Relaxed structures: GeHgSTe

In GeHgSTe, every Ge atom was replaced by Mg, Zn or Cd. Each began in the structure of GeHgSTe, and the atoms and the lattice relaxed within its symmetry.

ZnHgSTe (P4/mmm), unstable to distortion according to a learned potential, relaxed in PBEsol:
{"group": "P4/mmm", "cell": {"a": 4.024, "c": 5.455}, "sites": [["Hg", "1a", 0, 0, 0], ["S", "1b", 0, 0, 0.5], ["Te", "1c", 0.5, 0.5, 0], ["Zn", "1d", 0.5, 0.5, 0.5]]}

CdHgSTe (P4/mmm), held on the lattice of GeHgSTe, relaxed in PBEsol:
{"group": "P4/mmm", "cell": {"a": 4.001, "c": 5.907}, "sites": [["Cd", "1d", 0.5, 0.5, 0.5], ["Hg", "1a", 0, 0, 0], ["S", "1b", 0, 0, 0.5], ["Te", "1c", 0.5, 0.5, 0]]}
